Computed properties of Zr3NbTi4Si8 (Pmm2)

The starting structure is that of TiSi (Pmm2), with 1/8 of the Ti replaced by Nb and 3/8 of the Ti replaced by Zr in one ordered arrangement.

Structure relaxed by PBE in the program VASP. Also run on that structure: r2SCAN (VASP). Relaxed separately: the machine-learned potential MACE-MPA-0.

Computing times, on virtual CPUs of a shared server
Method | k-points | One run
PBE (VASP) | 8×4×3 | 4.4 min on 2 CPUs
r2SCAN (VASP) | 8×4×3 | 3.7 min on 8 CPUs
MACE-MPA-0 | n/a | under 1 s on 1 CPU
One run is the wall time to compute the 16-atom cell from scratch, at fixed geometry with those k-points, plus any analysis of its bands, orbitals and charges, which differs between methods.

A machine-learned potential finds that this structure, once disturbed, distorts and gains at least 15 meV per atom. The density of states is a broadened average over interpolated bands, and can be 20% or more from the value at the Fermi level itself. The k-mesh alone can make changes of about 3% in the density of states, so its trend here is hardly resolved.

{"space_group": "Pmm2 (No. 25)", "abc_angstrom": [3.739, 7.641, 9.01], "angles": [90, 90, 90], "sites": [["Si", "2g", 0, 0.265, 0.2717], ["Si", "2h", 0.5, 0.2628, 0.0211], ["Si", "2g", 0, 0.2569, 0.7779], ["Si", "2h", 0.5, 0.2579, 0.5296], ["Ti", "1b", 0, 0.5, 0.0228], ["Ti", "1d", 0.5, 0.5, 0.2764], ["Ti", "1d", 0.5, 0.5, 0.7785], ["Ti", "1c", 0.5, 0, 0.775], ["Zr", "1c", 0.5, 0, 0.2728], ["Zr", "1a", 0, 0, 0.0154], ["Zr", "1a", 0, 0, 0.5325], ["Nb", "1b", 0, 0.5, 0.532]]}

Formation energy (eV/atom): PBE gives −0.495, MACE-MPA-0 gives −0.523
Volume per atom (Å³): PBE gives 16.09, MACE-MPA-0 gives 16.11
Density of states within 0.4 eV of E_F (states/eV per atom): PBE gives 0.58, r2SCAN gives 0.52

It has no band gap in PBE, and the states at the Fermi level are mainly Ti d and Zr d.

At 0 K, MACE-MPA-0 finds it unstable, with imaginary vibration at the zone centre (down to 53i cm⁻¹).